Relaxed structures: PdGaAl

In PdGaAl, one Ga atom in 9 was replaced by Zn or Sn. All runs used one cell of 27 atoms, in which the atoms and the lattice relaxed.

PdGaAl (I4mm), relaxed in HISS:
{"group": "I4mm", "cell": {"a": 3.333, "c": 8.055}, "sites": [["Al", "2a", 0, 0, 0.3423], ["Ga", "2a", 0, 0, 0.6666], ["Pd", "2a", 0, 0, 0]]}

PdGaAl (I4mm), relaxed in HSE06:
{"group": "I4mm", "cell": {"a": 3.348, "c": 8.07}, "sites": [["Al", "2a", 0, 0, 0.3424], ["Ga", "2a", 0, 0, 0.6666], ["Pd", "2a", 0, 0, 0.9999]]}

Zn substituting for Ga in PdGaAl (I4mm), 1 in 9, relaxed in r2SCAN:
{"group": "I4mm", "cell": {"a": 9.972, "c": 8.071}, "sites": [["Al", "2a", 0, 0, 0.6784], ["Al", "8c", 0.1628, 0.1628, 0.1746], ["Al", "8d", 0, 0.3341, 0.6743], ["Ga", "8c", 0.1675, 0.1675, 0.5013], ["Ga", "8d", 0, 0.3309, 0.9994], ["Pd", "2a", 0, 0, 0.3373], ["Pd", "8c", 0.1684, 0.1684, 0.8321], ["Pd", "8d", 0, 0.3345, 0.3345], ["Zn", "2a", 0, 0, 0.999]]}

Zn substituting for Ga in PdGaAl (I4mm), 1 in 9, relaxed in PBEsol:
{"group": "I4mm", "cell": {"a": 9.951, "c": 8.04}, "sites": [["Al", "2a", 0, 0, 0.0132], ["Al", "8c", 0.1629, 0.1629, 0.5073], ["Al", "8d", 0, 0.3339, 0.0077], ["Ga", "8c", 0.1671, 0.1671, 0.8342], ["Ga", "8d", 0, 0.3314, 0.3324], ["Pd", "2a", 0, 0, 0.6709], ["Pd", "8c", 0.1687, 0.1687, 0.1661], ["Pd", "8d", 0, 0.3342, 0.6681], ["Zn", "2a", 0, 0, 0.3324]]}

Zn substituting for Ga in PdGaAl (I4mm), 1 in 9, relaxed in HISS:
{"group": "I4mm", "cell": {"a": 9.932, "c": 8.107}, "sites": [["Al", "2a", 0, 0, 0.6785], ["Al", "8c", 0.1631, 0.1631, 0.176], ["Al", "8d", 0, 0.3342, 0.6751], ["Ga", "8c", 0.1677, 0.1677, 0.5008], ["Ga", "8d", 0, 0.3306, 0.9989], ["Pd", "2a", 0, 0, 0.3373], ["Pd", "8c", 0.1684, 0.1684, 0.8313], ["Pd", "8d", 0, 0.3346, 0.3341], ["Zn", "2a", 0, 0, 0.9987]]}

Zn substituting for Ga in PdGaAl (I4mm), 1 in 9, relaxed in HSE06:
{"group": "I4mm", "cell": {"a": 9.981, "c": 8.118}, "sites": [["Al", "2a", 0, 0, 0.6791], ["Al", "8c", 0.1631, 0.1631, 0.1759], ["Al", "8d", 0, 0.3342, 0.6752], ["Ga", "8c", 0.1676, 0.1676, 0.5009], ["Ga", "8d", 0, 0.3307, 0.999], ["Pd", "2a", 0, 0, 0.3369], ["Pd", "8c", 0.1686, 0.1686, 0.8312], ["Pd", "8d", 0, 0.3345, 0.334], ["Zn", "2a", 0, 0, 0.9988]]}

Sn substituting for Ga in PdGaAl (I4mm), 1 in 9, relaxed in r2SCAN:
{"group": "I4mm", "cell": {"a": 10.157, "c": 8.035}, "sites": [["Al", "2a", 0, 0, 0.667], ["Al", "8c", 0.1716, 0.1716, 0.1749], ["Al", "8d", 0, 0.3329, 0.6772], ["Ga", "8c", 0.1646, 0.1646, 0.5002], ["Ga", "8d", 0, 0.3383, 0.0009], ["Pd", "2a", 0, 0, 0.3403], ["Pd", "8c", 0.1728, 0.1728, 0.8325], ["Pd", "8d", 0, 0.3299, 0.3327], ["Sn", "2a", 0, 0, 0.9984]]}

Sn substituting for Ga in PdGaAl (I4mm), 1 in 9, relaxed in PBEsol:
{"group": "I4mm", "cell": {"a": 10.116, "c": 8.022}, "sites": [["Al", "2a", 0, 0, 0.9997], ["Al", "8c", 0.1713, 0.1713, 0.5087], ["Al", "8d", 0, 0.333, 0.0102], ["Ga", "8c", 0.165, 0.165, 0.8333], ["Ga", "8d", 0, 0.3375, 0.3338], ["Pd", "2a", 0, 0, 0.6732], ["Pd", "8c", 0.1726, 0.1726, 0.1662], ["Pd", "8d", 0, 0.3303, 0.6666], ["Sn", "2a", 0, 0, 0.331]]}

Sn substituting for Ga in PdGaAl (I4mm), 1 in 9, relaxed in HISS:
{"group": "I4mm", "cell": {"a": 10.118, "c": 8.056}, "sites": [["Al", "2a", 0, 0, 0.6681], ["Al", "8c", 0.1716, 0.1716, 0.1752], ["Al", "8d", 0, 0.3326, 0.6779], ["Ga", "8c", 0.1646, 0.1646, 0.4998], ["Ga", "8d", 0, 0.3388, 0.0009], ["Pd", "2a", 0, 0, 0.3399], ["Pd", "8c", 0.1725, 0.1725, 0.8321], ["Pd", "8d", 0, 0.3298, 0.3322], ["Sn", "2a", 0, 0, 0.9985]]}

Sn substituting for Ga in PdGaAl (I4mm), 1 in 9, relaxed in HSE06:
{"group": "I4mm", "cell": {"a": 10.162, "c": 8.074}, "sites": [["Al", "2a", 0, 0, 0.0012], ["Al", "8c", 0.1714, 0.1714, 0.5087], ["Al", "8d", 0, 0.3326, 0.0114], ["Ga", "8c", 0.1647, 0.1647, 0.8332], ["Ga", "8d", 0, 0.3387, 0.3342], ["Pd", "2a", 0, 0, 0.6735], ["Pd", "8c", 0.1727, 0.1727, 0.1653], ["Pd", "8d", 0, 0.3297, 0.6654], ["Sn", "2a", 0, 0, 0.3314]]}
